Computed properties of Sr3MoSe6 (P21/c)

This crystal was built from Sr3MoO6 (P21/c) by replacing O by Se.

Method
r2SCAN: meta-GGA DFT (VASP), gave the structure
PBEsol: plane-wave DFT (VASP), relaxed for itself
PET-MAD-S 1.6: machine-learned potential, relaxed for itself

Computing times, on virtual CPUs of a shared AMD EPYC server
Method | k-points | One run
r2SCAN (VASP) | 4×3×2 | not given
r2SCAN (GPAW) | 4×3×2 | 3.7 h on 8 CPUs
PBEsol (VASP) | 4×3×2 | not given
TASK (VASP) | 4×3×2 | not given
PET-MAD-S 1.6 | n/a | under 1 s on 1 CPU
One run is the wall time to compute the 20-atom cell from scratch, at fixed geometry with those k-points, plus any analysis of its bands, orbitals and charges, which differs between methods.

A machine-learned potential finds that this structure, once disturbed, distorts and gains at least 31 meV per atom.

Properties
Property | Method and value
Formation energy (eV/atom) | r2SCAN gives −1.357, PBEsol gives −1.147
Volume per atom (Å³) | r2SCAN gives 28.43, PBEsol gives 27.05, PET-MAD-S 1.6 gives 28.30
Bulk modulus (GPa) | PET-MAD-S 1.6 gives 41

It has no band gap in r2SCAN.

Stability
At 0 K, PET-MAD-S 1.6 finds it unstable, with imaginary vibration at the zone centre (down to 122i cm⁻¹).

Structure
The crystal is monoclinic (P21/c). Its primitive cell in POSCAR format:
Sr3MoSe6
1.0
7.0319 0 0.2074
0 7.7317 0
-6.7288 0 10.2599
Se Sr Mo
12 6 2
Direct
0.1554 0.5266 0.7779
0.8446 0.4734 0.2221
0.8446 0.0266 0.7221
0.1554 0.9734 0.2779
0.2653 0.1635 0.5653
0.7347 0.8365 0.4347
0.7347 0.6635 0.9347
0.2653 0.3365 0.0653
0.4073 0.7103 0.5634
0.5927 0.2897 0.4366
0.5927 0.2103 0.9366
0.4073 0.7897 0.0634
0 0.5 0.5
0 0 0
0.3012 0.6025 0.2625
0.6988 0.3975 0.7375
0.6988 0.1025 0.2375
0.3012 0.8975 0.7625
0.5 0.5 0
0.5 0 0.5

Mo has 6 Se at 2.52 to 2.57 Å.